Relaxed structures: Ga2AlAs3

The amount of Si in Ga2AlAs3 was varied, by putting it in place of one As atom (next to 2 Al and 2 Ga) in cells of 30 and 12 atoms. In each cell the atoms and the lattice relaxed.

Si substituting for As (next to 2 Al and 2 Ga) in Ga2AlAs3 (Imm2), 6.67% Si, relaxed in PBE (GPAW):
30
Lattice="6.101 2.8889 -6.103 6.101 -2.8889 6.103 0 -5.7558 -8.127" pbc="T T T"
Al 6.101 -2.868 -14.222
Al 6.101 -2.865 -10.159
As 2.029 -4.323 -8.114
As 6.101 -4.307 -8.135
As 10.173 -4.323 -8.114
Al 6.101 -2.881 -6.102
Ga 1.966 -2.829 -6.088
Ga 10.236 -2.829 -6.088
As 4.07 -1.455 -6.101
As 8.132 -1.455 -6.101
As 2.032 -4.325 -4.07
As 6.101 -4.306 -4.069
As 10.17 -4.325 -4.07
Ga 4.06 0.01 -4.078
Ga 8.142 0.01 -4.078
As 6.101 1.456 -4.063
Ga 4.069 -5.762 -4.045
Ga 8.133 -5.762 -4.045
Ga 2.032 -2.882 -2.026
Al 6.101 -2.904 -2.003
Ga 10.17 -2.882 -2.026
As 4.077 -1.447 -2.049
As 8.125 -1.447 -2.049
Si 6.101 -4.301 -0.003
Ga 4.067 -0.007 -0.007
Ga 8.135 -0.007 -0.007
Al 6.101 -2.915 2.014
As 4.085 -1.446 2.037
As 8.117 -1.446 2.037
As 6.101 -4.314 4.077

Si substituting for As (next to 2 Al and 2 Ga) in Ga2AlAs3 (Imm2), 16.7% Si, relaxed in PBE (GPAW):
12
Lattice="0 5.7902 4.0656 0 -5.763 4.0273 6.1156 -2.8815 2.0137" pbc="T T T"
As 0 -1.438 2.019
As 4.075 -1.449 2.038
Ga 4.128 0.061 4.04
As 2.032 1.437 4.043
As 2.041 -4.331 4.052
Al 0 0.003 4.058
Ga 1.988 -2.821 6.053
Si 0 -1.422 6.081
As 4.084 -1.444 6.057
Ga 2.036 2.895 6.074
Al 0 0.034 8.067
Ga 4.08 0.013 8.087
